Hf4CN3 (Pmmm)

Hf4CN3 was modelled from Ti4CN3 (Pmmm; itself made from TiN by substitution) by replacing Ti by Hf.

The DFT code relaxed the cell in PBE, with the DFT code's soft PAW datasets, plane waves to 420 eV, Gaussian smearing of 0.1 eV. A copy was also relaxed with the machine-learned potential PET-OMat-S and r2SCAN.

Computing times, on virtual CPUs of a shared Intel Xeon (Granite Rapids) server
Method | k-points | One run
PBE | 13×9×6 | 3.3 min on 1 CPU
r2SCAN | 13×9×6 | 2.8 min on 1 CPU
PET-OMat-S | n/a | under 1 s on 1 CPU
One run is the wall time to compute the 8-atom cell from scratch, at fixed geometry with those k-points, plus any analysis of its bands, orbitals and charges, which differs between methods.

The density of states is a broadened average over interpolated bands, and can be 20% or more from the value at the Fermi level itself. The formation energy's elemental references include diamond-cubic C.

data_Hf4CN3
_symmetry_space_group_name_H-M 'Pmmm'
_symmetry_Int_Tables_number 47
_cell_length_a 3.238
_cell_length_b 4.568
_cell_length_c 6.477
_cell_angle_alpha 90
_cell_angle_beta 90
_cell_angle_gamma 90
loop_
_atom_site_label
_atom_site_fract_x
_atom_site_fract_y
_atom_site_fract_z
C1 0 0.5 0
N1 0 0.5 0.5
N2 0.5 0 0.2543
Hf1 0 0 0
Hf2 0 0 0.5
Hf3 0.5 0.5 0.2451

Property | PBE | PET-OMat-S | r2SCAN
Formation energy (eV/atom) | −1.533 | −1.646 | −1.745
Volume per atom (Å³) | 11.98 | 11.89 | 11.82
Bulk modulus (GPa) | n/a | 251 | n/a
Density of states at E_F (states/eV per atom) | 0.28 | n/a | 0.27

It has no band gap in PBE, and the states at the Fermi level are mainly Hf d.

At 0 K, PET-OMat-S finds no imaginary vibration in a supercell of 32 atoms.